Relaxed structures: NaLiAu2Ge2

One point defect at a time was put into NaLiAu2Ge2: Na vacancy; Li-on-Na antisite; Au vacancy. The perfect cell has 24 atoms. Its lattice was held, and the atoms relaxed.

NaLiAu2Ge2 (Imm2), relaxed in PBEsol (VASP):
{"group": "Imm2", "cell": {"a": 4.32, "b": 6.901, "c": 7.546}, "sites": [["Au", "4d", 0, 0.2859, 0.0007], ["Ge", "4d", 0, 0.1832, 0.6789], ["Li", "2b", 0, 0.5, 0.3942], ["Na", "2a", 0, 0, 0.2886]]}

A neutral Na vacancy in NaLiAu2Ge2 (Imm2), 24-atom cell, relaxed in PBEsol (VASP):
{"group": "Fmm2", "cell": {"a": 8.64, "b": 13.803, "c": 15.092}, "sites": [["Au", "8c", 0, 0.1359, 0.498], ["Au", "8c", 0, 0.146, 0.9992], ["Au", "16e", 0.2477, 0.1045, 0.2507], ["Ge", "8c", 0, 0.0912, 0.1608], ["Ge", "8c", 0, 0.0916, 0.6617], ["Ge", "16e", 0.2475, 0.1575, 0.4104], ["Li", "8c", 0, 0.2464, 0.3035], ["Li", "8d", 0.249, 0, 0.0492], ["Na", "4a", 0, 0, 0.8577], ["Na", "8b", 0.25, 0.25, 0.1066]]}

A neutral Li-on-Na antisite in NaLiAu2Ge2 (Imm2), 24-atom cell, relaxed in PBEsol (VASP):
{"group": "Fmm2", "cell": {"a": 8.64, "b": 13.803, "c": 15.092}, "sites": [["Au", "8c", 0, 0.134, 0.4977], ["Au", "8c", 0, 0.1459, 0.9989], ["Au", "16e", 0.2467, 0.1048, 0.2509], ["Ge", "8c", 0, 0.0916, 0.6621], ["Ge", "8c", 0, 0.0917, 0.1597], ["Ge", "16e", 0.2487, 0.1577, 0.4106], ["Li", "4a", 0, 0, 0.351], ["Li", "8c", 0, 0.249, 0.3032], ["Li", "8d", 0.2489, 0, 0.053], ["Na", "4a", 0, 0, 0.857], ["Na", "8b", 0.25, 0.25, 0.106]]}

A neutral Au vacancy in NaLiAu2Ge2 (Imm2), 24-atom cell, relaxed in PBEsol (VASP):
23
Lattice="-4.3201 -6.9015 0 -4.3201 6.9015 0 4.3201 0 -7.5462" pbc="T T T"
Au 0 1.465 -7.538
Li -2.221 -3.356 -6.7
Li -2.099 3.546 -6.7
Na -2.246 0.037 -5.998
Na 2.246 0.037 -5.998
Ge -4.32 -2.166 -5.14
Ge 0 -2.18 -5.119
Ge -4.32 2.189 -5.086
Ge 0 2.205 -5.123
Au -2.167 -4.94 -3.776
Au -2.173 -1.98 -3.791
Au -2.153 1.961 -3.776
Au -2.148 4.922 -3.791
Li -4.32 -0.059 -2.981
Li 0 -0.076 -3.024
Na -4.32 3.449 -2.186
Na -4.32 -3.557 -2.052
Ge -6.484 -1.258 -1.365
Ge -2.156 -1.258 -1.365
Ge -6.443 1.256 -1.359
Ge -2.197 1.256 -1.359
Au -4.32 -1.475 -0.009
Au -4.32 5.405 -0.039
